Crystal record: Hf2MoTi2N5 (Imm2)

Hf2MoTi2N5 was derived from Hf2ZrTi2N5 (Imm2; itself made from TiN by substitution) by replacing Zr by Mo.

How was it computed?
GPAW relaxed the cell in PBE, with GPAW's PBE PAW data sets, plane waves to 850 eV, Gaussian smearing of 0.1 eV. A copy was also relaxed with the machine-learned potential MACE-MPA-0.

Computing times, on virtual CPUs of a shared server
Method | k-points | One run
PBE (GPAW) | 9×9×9 | 9.5 min on 8 CPUs
r2SCAN (VASP) | 9×9×9 | not given
MACE-MPA-0 | n/a | under 1 s on 1 CPU
One run is the wall time to compute the 10-atom cell from scratch, at fixed geometry with those k-points, plus any analysis of its bands, orbitals and charges, which differs between methods.

A machine-learned potential finds that this structure, once disturbed, distorts and gains at least 13 meV per atom. The density of states is a broadened average over interpolated bands, and can be 20% or more from the value at the Fermi level itself.

Where are the atoms?
The crystal is orthorhombic (Imm2). Its primitive cell in POSCAR format:
Hf2MoTi2N5
1.0
0 0 3.0916
-4.4248 0 0
2.2124 -7.7768 -1.5458
N Ti Mo Hf
5 2 1 2
Direct
0.9948 0.4948 0.9895
0.6077 0.1077 0.2153
0.198 0.698 0.396
0.7996 0.2996 0.5992
0.4011 0.9011 0.8021
0.1995 0.1995 0.399
0.3979 0.3979 0.7958
0.5979 0.5979 0.1958
0.0048 0.0048 0.0096
0.7989 0.7989 0.5977

What does the calculation predict?
Formation energy (eV/atom): PBE gives −1.363, MACE-MPA-0 gives −1.485
Volume per atom (Å³): PBE gives 10.64, MACE-MPA-0 gives 10.68
Density of states at E_F (states/eV per atom): PBE gives 0.50

It has no band gap in PBE, and the states at the Fermi level are mainly Ti d and Mo d.

What is known of its stability?
At 0 K, MACE-MPA-0 finds it unstable, with imaginary vibration at the zone centre (down to 84i cm⁻¹).